Relaxed structures: InSb2Te

In InSb2Te, a fraction x of the Sb atoms was replaced by Bi. Every composition used one cell of 8 atoms with 4 of these sites, and the atoms and the lattice relaxed.

InSb2Te (P-1), relaxed in PBEsol:
{"group": "P-1", "cell": {"a": 4.288, "b": 6.924, "c": 9.004, "alpha": 68.81, "beta": 89.95, "gamma": 72.04}, "sites": [["In", "2i", 0.1243, 0.2543, 0.8394], ["Sb", "2i", 0.122, 0.2569, 0.3447], ["Sb", "2i", 0.3767, 0.7467, 0.4346], ["Te", "2i", 0.3611, 0.7761, 0.9269]]}
